Relaxed structures: Li2Co3NbO8

In Li2Co3NbO8, every Nb atom was replaced by V, Sb or Ta. Each began in the structure of Li2Co3NbO8, and the atoms and the lattice relaxed within its symmetry.

Li2Co3VO8 (R-3m), relaxed in PBE (VASP):
{"group": "R-3m", "cell": {"a": 5.779, "c": 13.62}, "sites": [["Co", "9e", 0, 0.5, 0], ["Li", "6c", 0, 0, 0.1231], ["O", "6c", 0, 0, 0.2646], ["O", "18h", 0.0331, 0.5166, 0.2531], ["V", "3b", 0, 0, 0.5]]}

Li2Co3SbO8 (R-3m), relaxed in PBE (VASP):
{"group": "R-3m", "cell": {"a": 5.789, "c": 14.566}, "sites": [["Co", "9e", 0, 0.5, 0], ["Li", "6c", 0, 0, 0.1251], ["O", "6c", 0, 0, 0.2666], ["O", "18h", 0.028, 0.514, 0.2582], ["Sb", "3b", 0, 0, 0.5]]}

Li2Co3TaO8 (R-3m), relaxed in PBE (VASP):
{"group": "R-3m", "cell": {"a": 5.838, "c": 14.09}, "sites": [["Co", "9e", 0, 0.5, 0], ["Li", "6c", 0, 0, 0.1223], ["O", "6c", 0, 0, 0.2663], ["O", "18h", 0.0253, 0.5126, 0.2565], ["Ta", "3b", 0, 0, 0.5]]}
